Relaxed structures: Mo3Cr

In Mo3Cr, one Mo atom in 24 (14-fold site) was replaced by Nb or W. All runs used one cell of 32 atoms, in which the atoms and the lattice relaxed.

Mo3Cr (P4/mmm), relaxed in PBEsol:
{"group": "P4/mmm", "cell": {"a": 3.062, "c": 6.12}, "sites": [["Cr", "1b", 0, 0, 0.5], ["Mo", "1a", 0, 0, 0], ["Mo", "2h", 0.5, 0.5, 0.2587]]}

Mo3Cr (P4/mmm), relaxed in r2SCAN+SOC:
{"group": "P4/mmm", "cell": {"a": 3.083, "c": 6.16}, "sites": [["Cr", "1b", 0, 0, 0.5], ["Mo", "1a", 0, 0, 0], ["Mo", "2h", 0.5, 0.5, 0.2588]]}

Mo3Cr (P4/mmm), relaxed in HSE06:
{"group": "P4/mmm", "cell": {"a": 3.068, "c": 6.132}, "sites": [["Cr", "1b", 0, 0, 0.5], ["Mo", "1a", 0, 0, 0], ["Mo", "2h", 0.5, 0.5, 0.2594]]}

Nb substituting for Mo (14-fold site) in Mo3Cr (P4/mmm), 1 in 24, relaxed in r2SCAN:
{"group": "I4mm", "cell": {"a": 8.733, "c": 12.335}, "sites": [["Cr", "8d", 0, 0.2494, 0.7496], ["Cr", "8d", 0, 0.2528, 0.251], ["Mo", "2a", 0, 0, 0.3719], ["Mo", "2a", 0, 0, 0.6297], ["Mo", "2a", 0, 0, 0.8705], ["Mo", "4b", 0, 0.5, 0.1295], ["Mo", "4b", 0, 0.5, 0.371], ["Mo", "8c", 0.2493, 0.2493, 0.6292], ["Mo", "8c", 0.2499, 0.2499, 0.3705], ["Mo", "8d", 0, 0.2495, 0.5002], ["Mo", "8d", 0, 0.2518, 0.9988], ["Nb", "2a", 0, 0, 0.1298]]}

Nb substituting for Mo (14-fold site) in Mo3Cr (P4/mmm), 1 in 24, relaxed in PBEsol:
{"group": "I4mm", "cell": {"a": 8.674, "c": 12.255}, "sites": [["Cr", "8d", 0, 0.2494, 0.7496], ["Cr", "8d", 0, 0.2525, 0.2508], ["Mo", "2a", 0, 0, 0.3719], ["Mo", "2a", 0, 0, 0.6296], ["Mo", "2a", 0, 0, 0.8705], ["Mo", "4b", 0, 0.5, 0.1295], ["Mo", "4b", 0, 0.5, 0.371], ["Mo", "8c", 0.2492, 0.2492, 0.6292], ["Mo", "8c", 0.2499, 0.2499, 0.3706], ["Mo", "8d", 0, 0.2495, 0.5002], ["Mo", "8d", 0, 0.2516, 0.9989], ["Nb", "2a", 0, 0, 0.1297]]}

Nb substituting for Mo (14-fold site) in Mo3Cr (P4/mmm), 1 in 24, relaxed in r2SCAN+SOC:
{"group": "I4mm", "cell": {"a": 8.733, "c": 12.336}, "sites": [["Cr", "8d", 0, 0.2493, 0.7496], ["Cr", "8d", 0, 0.2528, 0.251], ["Mo", "2a", 0, 0, 0.3719], ["Mo", "2a", 0, 0, 0.6297], ["Mo", "2a", 0, 0, 0.8705], ["Mo", "4b", 0, 0.5, 0.1296], ["Mo", "4b", 0, 0.5, 0.371], ["Mo", "8c", 0.2493, 0.2493, 0.6293], ["Mo", "8c", 0.2499, 0.2499, 0.3705], ["Mo", "8d", 0, 0.2495, 0.5002], ["Mo", "8d", 0, 0.2518, 0.9988], ["Nb", "2a", 0, 0, 0.1298]]}

Nb substituting for Mo (14-fold site) in Mo3Cr (P4/mmm), 1 in 24, relaxed in HSE06:
{"group": "I4mm", "cell": {"a": 8.691, "c": 12.281}, "sites": [["Cr", "8d", 0, 0.2493, 0.7495], ["Cr", "8d", 0, 0.2529, 0.251], ["Mo", "2a", 0, 0, 0.3717], ["Mo", "2a", 0, 0, 0.63], ["Mo", "2a", 0, 0, 0.8704], ["Mo", "4b", 0, 0.5, 0.1299], ["Mo", "4b", 0, 0.5, 0.3709], ["Mo", "8c", 0.2493, 0.2493, 0.6296], ["Mo", "8c", 0.25, 0.25, 0.3703], ["Mo", "8d", 0, 0.2494, 0.5001], ["Mo", "8d", 0, 0.252, 0.9986], ["Nb", "2a", 0, 0, 0.1302]]}

W substituting for Mo (14-fold site) in Mo3Cr (P4/mmm), 1 in 24, relaxed in r2SCAN:
{"group": "I4mm", "cell": {"a": 8.721, "c": 12.321}, "sites": [["Cr", "8d", 0, 0.25, 0.7499], ["Cr", "8d", 0, 0.25, 0.25], ["Mo", "2a", 0, 0, 0.3707], ["Mo", "2a", 0, 0, 0.6295], ["Mo", "2a", 0, 0, 0.8709], ["Mo", "4b", 0, 0.5, 0.1294], ["Mo", "4b", 0, 0.5, 0.3706], ["Mo", "8c", 0.2498, 0.2498, 0.1294], ["Mo", "8c", 0.25, 0.25, 0.3707], ["Mo", "8d", 0, 0.25, 0.5], ["Mo", "8d", 0, 0.2503, 0.9998], ["W", "2a", 0, 0, 0.1297]]}

W substituting for Mo (14-fold site) in Mo3Cr (P4/mmm), 1 in 24, relaxed in PBEsol:
{"group": "I4mm", "cell": {"a": 8.664, "c": 12.243}, "sites": [["Cr", "8d", 0, 0.25, 0.7499], ["Cr", "8d", 0, 0.2501, 0.25], ["Mo", "2a", 0, 0, 0.3708], ["Mo", "2a", 0, 0, 0.6295], ["Mo", "2a", 0, 0, 0.8708], ["Mo", "4b", 0, 0.5, 0.1294], ["Mo", "4b", 0, 0.5, 0.3706], ["Mo", "8c", 0.2499, 0.2499, 0.1294], ["Mo", "8c", 0.25, 0.25, 0.3707], ["Mo", "8d", 0, 0.25, 0.5], ["Mo", "8d", 0, 0.2504, 0.9997], ["W", "2a", 0, 0, 0.1297]]}

W substituting for Mo (14-fold site) in Mo3Cr (P4/mmm), 1 in 24, relaxed in r2SCAN+SOC:
{"group": "I4mm", "cell": {"a": 8.722, "c": 12.322}, "sites": [["Cr", "8d", 0, 0.25, 0.7499], ["Cr", "8d", 0, 0.25, 0.25], ["Mo", "2a", 0, 0, 0.3706], ["Mo", "2a", 0, 0, 0.6295], ["Mo", "2a", 0, 0, 0.8709], ["Mo", "4b", 0, 0.5, 0.1294], ["Mo", "4b", 0, 0.5, 0.3705], ["Mo", "8c", 0.2498, 0.2498, 0.1294], ["Mo", "8c", 0.25, 0.25, 0.3707], ["Mo", "8d", 0, 0.25, 0.5], ["Mo", "8d", 0, 0.2503, 0.9998], ["W", "2a", 0, 0, 0.1297]]}

W substituting for Mo (14-fold site) in Mo3Cr (P4/mmm), 1 in 24, relaxed in HSE06:
{"group": "I4mm", "cell": {"a": 8.68, "c": 12.268}, "sites": [["Cr", "8d", 0, 0.25, 0.7499], ["Cr", "8d", 0, 0.2502, 0.2501], ["Mo", "2a", 0, 0, 0.3705], ["Mo", "2a", 0, 0, 0.6299], ["Mo", "2a", 0, 0, 0.8707], ["Mo", "4b", 0, 0.5, 0.1298], ["Mo", "4b", 0, 0.5, 0.3704], ["Mo", "8c", 0.2499, 0.2499, 0.1297], ["Mo", "8c", 0.25, 0.25, 0.8704], ["Mo", "8d", 0, 0.25, 0.4999], ["Mo", "8d", 0, 0.2505, 0.9996], ["W", "2a", 0, 0, 0.1302]]}
